Relaxed structures: Sn3Ge2Si7

In Sn3Ge2Si7, one Ge atom in 4 (next to 2 Si and 2 Sn) was replaced by C or Al. All runs used one cell of 24 atoms, in which the atoms and the lattice relaxed.

Sn3Ge2Si7 (Pm), relaxed in r2SCAN (our DFT code):
{"group": "Pm", "cell": {"a": 7.078, "b": 4.068, "c": 9.912, "beta": 90.31}, "sites": [["Ge", "1a", 0.4759, 0, 0.506], ["Ge", "1b", 0.0274, 0.5, 0.4798], ["Si", "1a", 0.1747, 0, 0.1607], ["Si", "1a", 0.1869, 0, 0.9214], ["Si", "1a", 0.4752, 0, 0.2643], ["Si", "1b", 0.0243, 0.5, 0.2372], ["Si", "1b", 0.3288, 0.5, 0.8346], ["Si", "1b", 0.3298, 0.5, 0.5919], ["Si", "1b", 0.6433, 0.5, 0.9181], ["Sn", "1a", 0.8358, 0, 0.8431], ["Sn", "1a", 0.8366, 0, 0.5641], ["Sn", "1b", 0.6613, 0.5, 0.1788]]}

Sn3Ge2Si7 (Pm), relaxed in PBEsol (our DFT code):
{"group": "Pm", "cell": {"a": 7.055, "b": 4.06, "c": 9.88, "beta": 90.31}, "sites": [["Ge", "1a", 0.0284, 0, 0.4791], ["Ge", "1b", 0.4756, 0.5, 0.5069], ["Si", "1a", 0.0243, 0, 0.236], ["Si", "1a", 0.3283, 0, 0.8348], ["Si", "1a", 0.3302, 0, 0.5927], ["Si", "1a", 0.643, 0, 0.9184], ["Si", "1b", 0.1743, 0.5, 0.1601], ["Si", "1b", 0.1874, 0.5, 0.921], ["Si", "1b", 0.4744, 0.5, 0.2648], ["Sn", "1a", 0.6609, 0, 0.1795], ["Sn", "1b", 0.8359, 0.5, 0.8432], ["Sn", "1b", 0.8371, 0.5, 0.5636]]}

Sn3Ge2Si7 (Pm), relaxed in LDA (CP2K):
{"group": "Pm", "cell": {"a": 6.97, "b": 4.016, "c": 9.774, "beta": 90.21}, "sites": [["Ge", "1a", 0.4774, 0, 0.506], ["Ge", "1b", 0.026, 0.5, 0.481], ["Si", "1a", 0.1736, 0, 0.161], ["Si", "1a", 0.1862, 0, 0.921], ["Si", "1a", 0.4762, 0, 0.2638], ["Si", "1b", 0.0225, 0.5, 0.2377], ["Si", "1b", 0.329, 0.5, 0.8345], ["Si", "1b", 0.3305, 0.5, 0.5917], ["Si", "1b", 0.6451, 0.5, 0.9181], ["Sn", "1a", 0.8358, 0, 0.8421], ["Sn", "1a", 0.8371, 0, 0.565], ["Sn", "1b", 0.6607, 0.5, 0.1783]]}

C substituting for Ge (next to 2 Si and 2 Sn) in Sn3Ge2Si7 (Pm), 1 in 4, relaxed in r2SCAN (our DFT code):
24
Lattice="0 -8.018 0 6.9772 -4.009 -0.0254 -0.036 4.009 9.7316" pbc="T T T"
Si 5.714 -9.996 0.685
Si 5.714 -6.04 0.685
Si 2.518 -8.018 0.762
Si 2.517 -4.009 0.941
Si 4.711 -8.018 1.579
Sn 1.144 -6.056 1.585
Si 4.796 -4.009 1.638
Sn 1.144 -1.962 1.585
Si 4.648 -8.018 3.947
Si 4.948 -4.009 4.125
Sn 0.972 -6.227 4.339
Sn 0.972 -1.791 4.339
Ge 3.623 -6.019 4.791
Ge 3.623 -1.999 4.791
Ge 6.762 -8.018 5.022
C 6.702 -4.009 5.064
Si 6.75 -4.009 7.019
Si 3.609 -6.053 7.158
Si 3.609 -1.965 7.158
Si 6.76 -8.018 7.387
Sn 2.319 -4.009 7.949
Sn 2.238 0 8.036
Si 5.746 -5.972 8.052
Si 5.746 -2.046 8.052

C substituting for Ge (next to 2 Si and 2 Sn) in Sn3Ge2Si7 (Pm), 1 in 4, relaxed in PBEsol (our DFT code):
24
Lattice="0 -7.9953 0 6.9566 -3.9976 -0.0253 -0.0358 3.9976 9.6955" pbc="T T T"
Si 5.698 -9.967 0.682
Si 2.519 -7.995 0.749
Si 5.698 -6.024 0.682
Si 2.52 -3.998 0.954
Si 4.704 -7.995 1.571
Sn 1.142 -6.044 1.582
Si 4.797 -3.998 1.639
Sn 1.142 -1.952 1.582
Si 4.629 -7.995 3.923
Si 4.942 -3.998 4.109
Sn 0.96 -6.218 4.332
Sn 0.96 -1.778 4.332
Ge 3.61 -5.998 4.758
Ge 3.61 -1.997 4.758
Ge 6.735 -7.995 5.009
C 6.677 -3.998 5.048
Si 6.722 -3.998 6.992
Si 3.599 -6.045 7.125
Si 3.599 -1.95 7.125
Si 6.739 -7.995 7.373
Sn 2.317 -3.998 7.905
Si 5.73 -5.951 8.023
Si 5.73 -2.044 8.023
Sn 2.219 0 8.016

C substituting for Ge (next to 2 Si and 2 Sn) in Sn3Ge2Si7 (Pm), 1 in 4, relaxed in LDA (CP2K):
24
Lattice="0 -7.9137 0 6.8724 -3.9569 -0.0204 -0.029 3.9569 9.5966" pbc="T T T"
Si 5.633 -9.864 0.681
Si 5.633 -5.964 0.681
Si 2.468 -7.914 0.755
Si 2.469 -3.957 0.935
Si 4.638 -7.914 1.565
Sn 1.125 -5.977 1.574
Si 4.727 -3.957 1.621
Sn 1.125 -1.936 1.574
Si 4.575 -7.914 3.901
Si 4.882 -3.957 4.069
Sn 0.959 -6.141 4.269
Sn 0.959 -1.773 4.269
Ge 3.563 -5.937 4.725
Ge 3.563 -1.976 4.725
Ge 6.669 -7.914 4.953
C 6.62 -3.957 4.985
Si 6.664 -3.957 6.918
Si 3.551 -5.977 7.065
Si 3.551 -1.937 7.065
Si 6.675 -7.914 7.291
Sn 2.296 -3.957 7.847
Si 5.671 -5.89 7.939
Si 5.671 -2.024 7.939
Sn 2.208 0 7.932

Al substituting for Ge (next to 2 Si and 2 Sn) in Sn3Ge2Si7 (Pm), 1 in 4, relaxed in r2SCAN (our DFT code):
24
Lattice="0 -8.0432 0 7.1182 -4.0216 -0.0419 -0.0588 4.0216 10.0006" pbc="T T T"
Si 5.773 -10.069 0.763
Si 2.538 -8.043 0.787
Si 5.773 -6.017 0.763
Si 2.535 -4.022 0.756
Si 4.764 -8.043 1.628
Sn 1.155 -6.024 1.559
Si 4.732 -4.022 1.626
Sn 1.155 -2.019 1.559
Si 4.773 -8.043 4.047
Si 4.729 -4.022 3.997
Sn 1.183 -6.094 4.323
Sn 1.183 -1.949 4.323
Ge 3.728 -6.021 4.922
Ge 3.728 -2.022 4.922
Ge 6.928 -8.043 5.157
Al 6.813 -4.022 5.241
Si 3.702 -6.035 7.323
Si 3.702 -2.008 7.323
Si 6.901 -8.043 7.579
Si 6.88 -4.022 7.654
Sn 2.36 -4.022 8.199
Sn 2.342 0 8.186
Si 5.815 -6.039 8.392
Si 5.815 -2.005 8.392

Al substituting for Ge (next to 2 Si and 2 Sn) in Sn3Ge2Si7 (Pm), 1 in 4, relaxed in PBEsol (our DFT code):
24
Lattice="0 -8.0107 0 7.0992 -4.0054 -0.0454 -0.0638 4.0054 9.9772" pbc="T T T"
Si 2.527 -4.005 0.747
Si 5.755 -10.03 0.761
Si 2.534 -8.011 0.777
Si 5.755 -5.991 0.761
Si 4.754 -8.011 1.62
Sn 1.148 -6.001 1.558
Si 4.717 -4.005 1.616
Sn 1.148 -2.01 1.558
Si 4.767 -8.011 4.027
Si 4.707 -4.005 3.974
Sn 1.177 -6.089 4.32
Sn 1.177 -1.922 4.32
Ge 3.72 -6 4.901
Ge 3.72 -2.01 4.901
Ge 6.916 -8.011 5.139
Al 6.765 -4.005 5.244
Si 3.696 -6.01 7.297
Si 3.696 -2.001 7.297
Si 6.88 -8.011 7.559
Si 6.856 -4.005 7.652
Sn 2.349 -4.005 8.172
Sn 2.332 0 8.157
Si 5.796 -6.019 8.377
Si 5.796 -1.992 8.377

Al substituting for Ge (next to 2 Si and 2 Sn) in Sn3Ge2Si7 (Pm), 1 in 4, relaxed in LDA (CP2K):
24
Lattice="0 -7.9395 0 7.0146 -3.9697 -0.0343 -0.0481 3.9697 9.8633" pbc="T T T"
Si 5.695 -9.94 0.762
Si 2.49 -7.939 0.777
Si 5.695 -5.938 0.762
Si 2.488 -3.97 0.751
Sn 1.139 -5.947 1.546
Sn 1.139 -1.992 1.546
Si 4.694 -7.939 1.611
Si 4.662 -3.97 1.611
Si 4.704 -7.939 3.999
Si 4.66 -3.97 3.953
Sn 1.168 -6.019 4.253
Sn 1.168 -1.921 4.253
Ge 3.666 -5.944 4.858
Ge 3.666 -1.995 4.858
Ge 6.842 -7.939 5.078
Al 6.726 -3.97 5.169
Si 3.649 -5.957 7.232
Si 3.649 -1.982 7.232
Si 6.821 -7.939 7.475
Si 6.804 -3.97 7.556
Sn 2.338 -3.97 8.091
Sn 2.323 0 8.084
Si 5.745 -5.962 8.28
Si 5.745 -1.978 8.28
